Relaxed structures: TaNbO4

A uniaxial stress strained TaNbO4 along [100]. Positive strain is tensile. Indices refer to the conventional cell of the ordered crystal (P21/c). On the tetragonal axes of the simpler crystal in which Nb and Ta aren't told apart, [100] is of the type <101>. The atoms and the rest of the lattice relaxed, so that the only stress is the imposed one.

TaNbO4 (P21/c), unstable to distortion according to a learned potential, relaxed in r2SCAN (VASP):
{"group": "P2_1/c", "cell": {"a": 5.729, "b": 4.953, "c": 5.727, "beta": 119.57}, "sites": [["Nb", "2d", 0.5, 0, 0.5], ["O", "4e", 0.1386, 0.7156, 0.8518], ["O", "4e", 0.3528, 0.2119, 0.1375], ["Ta", "2a", 0, 0, 0]]}

TaNbO4 (P21/c), -3% uniaxial strain along [100], relaxed in r2SCAN (VASP):
{"group": "P2_1/c", "cell": {"a": 5.558, "b": 5.04, "c": 5.675, "beta": 118.24}, "sites": [["Nb", "2d", 0.5, 0, 0.5], ["O", "4e", 0.1298, 0.7051, 0.8536], ["O", "4e", 0.3625, 0.2, 0.1348], ["Ta", "2a", 0, 0, 0]]}

TaNbO4 (P21/c), -3% uniaxial strain along [100], relaxed in PBEsol (VASP):
{"group": "P2_1/c", "cell": {"a": 5.542, "b": 5.022, "c": 5.651, "beta": 118.02}, "sites": [["Nb", "2d", 0.5, 0, 0.5], ["O", "4e", 0.1324, 0.7029, 0.8541], ["O", "4e", 0.3619, 0.1992, 0.138], ["Ta", "2a", 0, 0, 0]]}

TaNbO4 (P21/c), -1.5% uniaxial strain along [100], relaxed in r2SCAN (VASP):
{"group": "P2_1/c", "cell": {"a": 5.644, "b": 4.998, "c": 5.703, "beta": 118.94}, "sites": [["Nb", "2d", 0.5, 0, 0.5], ["O", "4e", 0.1345, 0.7106, 0.8526], ["O", "4e", 0.3574, 0.2062, 0.1363], ["Ta", "2a", 0, 0, 0]]}

TaNbO4 (P21/c), -1.5% uniaxial strain along [100], relaxed in PBEsol (VASP):
{"group": "P2_1/c", "cell": {"a": 5.627, "b": 4.977, "c": 5.683, "beta": 118.76}, "sites": [["Nb", "2d", 0.5, 0, 0.5], ["O", "4e", 0.1371, 0.7085, 0.8528], ["O", "4e", 0.3569, 0.2052, 0.1395], ["Ta", "2a", 0, 0, 0]]}

TaNbO4 (P21/c), +1.5% uniaxial strain along [100], relaxed in r2SCAN (VASP):
{"group": "P2_1/c", "cell": {"a": 5.769, "b": 4.906, "c": 5.748, "beta": 119.34}, "sites": [["Nb", "2b", 0.5, 0, 0], ["O", "4e", 0.1425, 0.2201, 0.7912], ["O", "4e", 0.3484, 0.7171, 0.71], ["Ta", "2a", 0, 0, 0]]}

TaNbO4 (P21/c), +1.5% uniaxial strain along [100], relaxed in PBEsol (VASP):
{"group": "P2_1/c", "cell": {"a": 5.766, "b": 4.879, "c": 5.734, "beta": 119.44}, "sites": [["Nb", "2b", 0.5, 0, 0], ["O", "4e", 0.1448, 0.2175, 0.7933], ["O", "4e", 0.3484, 0.7152, 0.7072], ["Ta", "2a", 0, 0, 0]]}

TaNbO4 (P21/c), +3% uniaxial strain along [100], relaxed in r2SCAN (VASP):
{"group": "P2_1/c", "cell": {"a": 5.775, "b": 4.859, "c": 5.766, "beta": 118.48}, "sites": [["Nb", "2b", 0.5, 0, 0], ["O", "4e", 0.1455, 0.2234, 0.7941], ["O", "4e", 0.3448, 0.7211, 0.7062], ["Ta", "2a", 0, 0, 0]]}

TaNbO4 (P21/c), +3% uniaxial strain along [100], relaxed in PBEsol (VASP):
{"group": "P2_1/c", "cell": {"a": 5.771, "b": 4.826, "c": 5.757, "beta": 118.61}, "sites": [["Nb", "2b", 0.5, 0, 0], ["O", "4e", 0.148, 0.2213, 0.7967], ["O", "4e", 0.3448, 0.7195, 0.703], ["Ta", "2a", 0, 0, 0]]}

TaNbO4 (P21/c), +3% uniaxial strain along [100], other dimensions held, relaxed in r2SCAN (VASP):
{"group": "P2_1/c", "cell": {"a": 5.809, "b": 4.952, "c": 5.77, "beta": 118.71}, "sites": [["Nb", "2b", 0.5, 0, 0], ["O", "4e", 0.1426, 0.2181, 0.7897], ["O", "4e", 0.347, 0.7151, 0.7109], ["Ta", "2a", 0, 0, 0]]}

TaNbO4 (P21/c), +3% uniaxial strain along [100], other dimensions held, relaxed in PBEsol (VASP):
{"group": "P2_1/c", "cell": {"a": 5.806, "b": 4.927, "c": 5.753, "beta": 118.8}, "sites": [["Nb", "2b", 0.5, 0, 0], ["O", "4e", 0.1453, 0.2155, 0.792], ["O", "4e", 0.3469, 0.7131, 0.7078], ["Ta", "2a", 0, 0, 0]]}
